Relaxed structures: Ni3CuO

In Ni3CuO, every Ni atom was replaced by Fe, Co, Zn or Pd. Each began in the structure of Ni3CuO, and the atoms and the lattice relaxed within its symmetry.

Ni3CuO (Pm-3m), relaxed in LDA (Quantum ESPRESSO):
{"group": "Pm-3m", "cell": {"a": 3.677}, "sites": [["Cu", "1a", 0, 0, 0], ["Ni", "3c", 0, 0.5, 0.5], ["O", "1b", 0.5, 0.5, 0.5]]}

Ni3CuO (Pm-3m), relaxed in BEEF-vdW (VASP):
{"group": "Pm-3m", "cell": {"a": 3.817}, "sites": [["Cu", "1a", 0, 0, 0], ["Ni", "3c", 0, 0.5, 0.5], ["O", "1b", 0.5, 0.5, 0.5]]}

Ni3CuO (Pm-3m), relaxed in r2SCAN (VASP):
{"group": "Pm-3m", "cell": {"a": 3.741}, "sites": [["Cu", "1a", 0, 0, 0], ["Ni", "3c", 0, 0.5, 0.5], ["O", "1b", 0.5, 0.5, 0.5]]}

Ni3CuO (Pm-3m), relaxed in WC (SIESTA):
{"group": "Pm-3m", "cell": {"a": 3.72}, "sites": [["Cu", "1a", 0, 0, 0], ["Ni", "3c", 0, 0.5, 0.5], ["O", "1b", 0.5, 0.5, 0.5]]}

Fe3CuO (Pm-3m), spin-polarized, unstable to distortion according to a learned potential, relaxed in LDA (Quantum ESPRESSO):
{"group": "Pm-3m", "cell": {"a": 3.697}, "sites": [["Cu", "1a", 0, 0, 0], ["Fe", "3c", 0, 0.5, 0.5], ["O", "1b", 0.5, 0.5, 0.5]]}

Fe3CuO (Pm-3m), spin-polarized, unstable to distortion according to a learned potential, relaxed in BEEF-vdW (VASP):
{"group": "Pm-3m", "cell": {"a": 3.846}, "sites": [["Cu", "1a", 0, 0, 0], ["Fe", "3c", 0, 0.5, 0.5], ["O", "1b", 0.5, 0.5, 0.5]]}

Fe3CuO (Pm-3m), spin-polarized, unstable to distortion according to a learned potential, relaxed in r2SCAN (VASP):
{"group": "Pm-3m", "cell": {"a": 3.815}, "sites": [["Cu", "1a", 0, 0, 0], ["Fe", "3c", 0, 0.5, 0.5], ["O", "1b", 0.5, 0.5, 0.5]]}

Co3CuO (Pm-3m), spin-polarized, unstable to distortion according to a learned potential, relaxed in LDA (Quantum ESPRESSO):
{"group": "Pm-3m", "cell": {"a": 3.664}, "sites": [["Co", "3c", 0, 0.5, 0.5], ["Cu", "1a", 0, 0, 0], ["O", "1b", 0.5, 0.5, 0.5]]}

Co3CuO (Pm-3m), spin-polarized, unstable to distortion according to a learned potential, relaxed in BEEF-vdW (VASP):
{"group": "Pm-3m", "cell": {"a": 3.796}, "sites": [["Co", "3c", 0, 0.5, 0.5], ["Cu", "1a", 0, 0, 0], ["O", "1b", 0.5, 0.5, 0.5]]}

Co3CuO (Pm-3m), spin-polarized, unstable to distortion according to a learned potential, relaxed in r2SCAN (VASP):
{"group": "Pm-3m", "cell": {"a": 3.747}, "sites": [["Co", "3c", 0, 0.5, 0.5], ["Cu", "1a", 0, 0, 0], ["O", "1b", 0.5, 0.5, 0.5]]}

Zn3CuO (Pm-3m), unstable to distortion according to a learned potential, relaxed in LDA (Quantum ESPRESSO):
{"group": "Pm-3m", "cell": {"a": 3.997}, "sites": [["Cu", "1a", 0, 0, 0], ["O", "1b", 0.5, 0.5, 0.5], ["Zn", "3c", 0, 0.5, 0.5]]}

Zn3CuO (Pm-3m), unstable to distortion according to a learned potential, relaxed in BEEF-vdW (VASP):
{"group": "Pm-3m", "cell": {"a": 4.176}, "sites": [["Cu", "1a", 0, 0, 0], ["O", "1b", 0.5, 0.5, 0.5], ["Zn", "3c", 0, 0.5, 0.5]]}

Zn3CuO (Pm-3m), unstable to distortion according to a learned potential, relaxed in r2SCAN (VASP):
{"group": "Pm-3m", "cell": {"a": 4.07}, "sites": [["Cu", "1a", 0, 0, 0], ["O", "1b", 0.5, 0.5, 0.5], ["Zn", "3c", 0, 0.5, 0.5]]}

Pd3CuO (Pm-3m), relaxed in LDA (Quantum ESPRESSO):
{"group": "Pm-3m", "cell": {"a": 4.039}, "sites": [["Cu", "1a", 0, 0, 0], ["O", "1b", 0.5, 0.5, 0.5], ["Pd", "3c", 0, 0.5, 0.5]]}

Pd3CuO (Pm-3m), relaxed in BEEF-vdW (VASP):
{"group": "Pm-3m", "cell": {"a": 4.194}, "sites": [["Cu", "1a", 0, 0, 0], ["O", "1b", 0.5, 0.5, 0.5], ["Pd", "3c", 0, 0.5, 0.5]]}

Pd3CuO (Pm-3m), relaxed in r2SCAN (VASP):
{"group": "Pm-3m", "cell": {"a": 4.116}, "sites": [["Cu", "1a", 0, 0, 0], ["O", "1b", 0.5, 0.5, 0.5], ["Pd", "3c", 0, 0.5, 0.5]]}

Pd3CuO (Pm-3m), relaxed in WC (SIESTA):
{"group": "Pm-3m", "cell": {"a": 4.085}, "sites": [["Cu", "1a", 0, 0, 0], ["O", "1b", 0.5, 0.5, 0.5], ["Pd", "3c", 0, 0.5, 0.5]]}

Zn3CuO (Pm-3m), held on the lattice of Ni3CuO, relaxed in PBEsol (VASP):
{"group": "Pm-3m", "cell": {"a": 3.723}, "sites": [["Cu", "1a", 0, 0, 0], ["O", "1b", 0.5, 0.5, 0.5], ["Zn", "3c", 0, 0.5, 0.5]]}

Zn3CuO (Pm-3m), held on the lattice of Ni3CuO, relaxed in LDA (Quantum ESPRESSO):
{"group": "Pm-3m", "cell": {"a": 3.677}, "sites": [["Cu", "1a", 0, 0, 0], ["O", "1b", 0.5, 0.5, 0.5], ["Zn", "3c", 0, 0.5, 0.5]]}

Zn3CuO (Pm-3m), held on the lattice of Ni3CuO, relaxed in BEEF-vdW (VASP):
{"group": "Pm-3m", "cell": {"a": 3.817}, "sites": [["Cu", "1a", 0, 0, 0], ["O", "1b", 0.5, 0.5, 0.5], ["Zn", "3c", 0, 0.5, 0.5]]}

Zn3CuO (Pm-3m), held on the lattice of Ni3CuO, relaxed in r2SCAN (VASP):
{"group": "Pm-3m", "cell": {"a": 3.741}, "sites": [["Cu", "1a", 0, 0, 0], ["O", "1b", 0.5, 0.5, 0.5], ["Zn", "3c", 0, 0.5, 0.5]]}
